Relaxed structures: Ga7N3As4

In Ga7N3As4, a fraction x of the As atoms was replaced by Sb. Every composition used one cell of 14 atoms with 4 of these sites, and the atoms and the lattice relaxed.

Ga7N3As4 (R3), relaxed in PBEsol (VASP):
{"group": "R3", "cell": {"a": 9.59, "c": 8.923}, "sites": [["As", "3a", 0, 0, 0.2844], ["As", "9b", 0.0553, 0.8075, 0.9063], ["Ga", "3a", 0, 0, 0.0175], ["Ga", "9b", 0.0333, 0.8262, 0.6372], ["Ga", "9b", 0.0967, 0.4171, 0.0244], ["N", "9b", 0.1415, 0.4401, 0.2481]]}

Ga7N3SbAs3 (R3), relaxed in PBEsol (VASP):
{"group": "R3", "cell": {"a": 9.692, "c": 9.054}, "sites": [["As", "9b", 0.0576, 0.8056, 0.9027], ["Ga", "3a", 0, 0, 0.9975], ["Ga", "9b", 0.0313, 0.8237, 0.6365], ["Ga", "9b", 0.087, 0.4084, 0.0327], ["N", "9b", 0.1405, 0.4421, 0.2524], ["Sb", "3a", 0, 0, 0.2794]]}

Ga7N3SbAs3 (R3), relaxed in r2SCAN (VASP):
{"group": "R3", "cell": {"a": 9.726, "c": 9.078}, "sites": [["As", "9b", 0.0558, 0.8059, 0.9034], ["Ga", "3a", 0, 0, 0.9973], ["Ga", "9b", 0.0326, 0.8241, 0.6379], ["Ga", "9b", 0.0894, 0.4093, 0.0312], ["N", "9b", 0.1409, 0.4416, 0.2524], ["Sb", "3a", 0, 0, 0.2779]]}

Ga7N3Sb2As2 (P1), relaxed in PBEsol (VASP):
14
Lattice="4.9071 2.8259 3.0564 -4.9147 2.8317 3.0632 0.0013 -5.6383 3.0417" pbc="T T T"
Sb -0.01 0.006 2.609
Ga 4.87 2.679 3.112
Ga 2.486 0.096 3.332
Ga -1.324 2.113 3.344
Ga -1.24 -2.121 3.406
As 2.705 -3.309 5.21
Sb -4.264 -0.683 5.233
As 1.533 4.01 5.198
N 2.035 0.278 5.327
N -1.252 1.673 5.333
N -0.776 -1.867 5.395
Ga 0.721 1.764 5.72
Ga 1.181 -1.472 5.818
Ga -1.801 -0.212 5.859

Ga7N3Sb3As (P1), relaxed in PBEsol (VASP):
14
Lattice="4.9724 2.8677 3.1059 -4.9494 2.8473 3.0878 -0.0062 -5.6954 3.0785" pbc="T T T"
Sb -0.002 0.008 2.699
Ga 4.817 2.825 3.249
Ga -1.263 -2.161 3.424
Ga 2.534 0.091 3.363
Ga -1.231 2.178 3.438
As 2.728 -3.35 5.251
Sb -4.29 -0.692 5.283
Sb 1.577 4.09 5.278
N -0.768 -1.88 5.423
N 2.09 0.261 5.355
N -1.235 1.664 5.427
Ga 1.191 -1.494 5.774
Ga 0.741 1.694 5.812
Ga -1.802 -0.233 5.915

Ga7N3Sb3As (P1), relaxed in r2SCAN (VASP):
14
Lattice="4.9942 2.8776 3.115 -4.9726 2.8621 3.0945 -0.0026 -5.7285 3.0942" pbc="T T T"
Sb -0.002 0.014 2.682
Ga 4.842 2.832 3.247
Ga -1.238 -2.159 3.414
Ga 2.525 0.097 3.359
Ga -1.244 2.168 3.429
As 2.754 -3.358 5.284
Sb -4.301 -0.72 5.315
Sb 1.564 4.098 5.304
N -0.762 -1.896 5.442
N 2.099 0.265 5.375
N -1.248 1.665 5.443
Ga 1.211 -1.5 5.819
Ga 0.734 1.701 5.851
Ga -1.811 -0.252 5.952

Ga7N3Sb4 (R3), relaxed in PBEsol (VASP):
{"group": "R3", "cell": {"a": 9.997, "c": 9.384}, "sites": [["Ga", "3a", 0, 0, 0.0247], ["Ga", "9b", 0.0024, 0.256, 0.3686], ["Ga", "9b", 0.0266, 0.8297, 0.6253], ["N", "9b", 0.1409, 0.445, 0.2478], ["Sb", "3a", 0, 0, 0.2976], ["Sb", "9b", 0.0623, 0.8083, 0.9009]]}
